Relaxed structures: ZrRuN2

A uniaxial stress strained ZrRuN2 along [11-20]. Positive strain is tensile. The atoms and the rest of the lattice relaxed, so that the only stress is the imposed one.

ZrRuN2 (R-3m), -3% uniaxial strain along [11-20], relaxed in PBEsol (Quantum ESPRESSO):
{"group": "C2/m", "cell": {"a": 5.743, "b": 3.188, "c": 4.834, "beta": 112.6}, "sites": [["N", "4i", 0.2438, 0, 0.7285], ["Ru", "2d", 0, 0.5, 0.5], ["Zr", "2a", 0, 0, 0]]}

ZrRuN2 (R-3m), -1.5% uniaxial strain along [11-20], relaxed in PBEsol (Quantum ESPRESSO):
{"group": "C2/m", "cell": {"a": 5.717, "b": 3.237, "c": 4.822, "beta": 112.94}, "sites": [["N", "4i", 0.2432, 0, 0.7282], ["Ru", "2d", 0, 0.5, 0.5], ["Zr", "2a", 0, 0, 0]]}

ZrRuN2 (R-3m), +1.5% uniaxial strain along [11-20], relaxed in PBEsol (Quantum ESPRESSO):
{"group": "C2/m", "cell": {"a": 5.669, "b": 3.336, "c": 4.799, "beta": 113.46}, "sites": [["N", "4i", 0.2422, 0, 0.7278], ["Ru", "2d", 0, 0.5, 0.5], ["Zr", "2a", 0, 0, 0]]}

ZrRuN2 (R-3m), +3% uniaxial strain along [11-20], relaxed in PBEsol (Quantum ESPRESSO):
{"group": "C2/m", "cell": {"a": 5.646, "b": 3.385, "c": 4.787, "beta": 113.65}, "sites": [["N", "4i", 0.2418, 0, 0.7276], ["Ru", "2d", 0, 0.5, 0.5], ["Zr", "2a", 0, 0, 0]]}

ZrRuN2 (R-3m), +3% uniaxial strain along [11-20], other dimensions held, relaxed in PBEsol (Quantum ESPRESSO):
{"group": "C2/m", "cell": {"a": 5.692, "b": 3.385, "c": 4.81, "beta": 113.23}, "sites": [["N", "4i", 0.2419, 0, 0.7279], ["Ru", "2d", 0, 0.5, 0.5], ["Zr", "2a", 0, 0, 0]]}
